Computed properties of Na4HClBr2 (P2/m)

Na4HClBr2 was derived from Cs4HClBr2 (P2/m) by replacing Cs by Na.

Method
VASP relaxed the cell in PBEsol, with PBE PAW potentials (H, Na_pv, Cl, Br), a 520 eV cutoff, Gaussian smearing of 0.02 eV. That geometry also served for the hybrid HSE06 (VASP). A copy was also relaxed with the machine-learned potential PET-OMAD-S.

Computing times, on virtual CPUs of a shared AMD EPYC server
Method | k-points | One run
PBEsol (VASP) | 4×7×4 | 1.9 min on 1 CPU
r2SCAN (VASP) | 4×7×4 | 4 min on 1 CPU
DD-RSH-CAM (VASP) | 2×4×2 | 1.9 min on 6 CPUs
HSE06 (VASP) | 3×4×3 | 96 s on 16 CPUs
PET-OMAD-S | n/a | under 1 s on 1 CPU
One run is the wall time to compute the 8-atom cell from scratch, at fixed geometry with those k-points, plus any analysis of its bands, orbitals and charges, which differs between methods. One run of DD-RSH-CAM (VASP) leaves out the run for its permittivity. Semilocal runs correct the energies, forces and stresses of HSE06 (VASP) for a coarse k-mesh, and a single run's time leaves them out.

The formation energy's elemental references include the Br2 molecule. The HSE06 k-mesh is coarse, which can put its gap about 0.05 eV off.

Structure
The crystal is monoclinic, P2/m (No. 10), with a = 6.904 Å, b = 3.997 Å, c = 6.916 Å, β = 109.3°. Its sites are H 1a (0, 0, 0); Cl 1e (1/2, 1/2, 0); Br 1f (0, 1/2, 1/2), 1g (1/2, 0, 1/2); Na 2m (0.755, 0, 0.227), 2n (0.233, 1/2, 0.225).

Stability
At 0 K, PBEsol finds a vibration that is very soft or unstable.

Properties
Property | Method and value
Band gap (eV) | PBEsol gives 3.77, HSE06 gives 4.96
Formation energy (eV/atom) | PBEsol gives −1.306, PET-OMAD-S gives −1.305
Volume per atom (Å³) | PBEsol gives 22.52, PET-OMAD-S gives 22.59
Bulk modulus (GPa) | PBEsol gives 22, PET-OMAD-S gives 22
Harmonic-mean electron mass (m_e) | PBEsol gives 0.574, HSE06 gives 0.570
Harmonic-mean hole mass (m_e) | PBEsol gives 2.05, HSE06 gives 2.13

In PBEsol the gap is nearly direct; the valence edge is mainly H s; the conduction edge is mainly Na s and Na p. The hybrid DD-RSH-CAM in the program VASP disagrees on the band gap, giving 6.43 eV. r2SCAN-L in the program VASP has no result, as its relaxation didn't settle in 14 steps.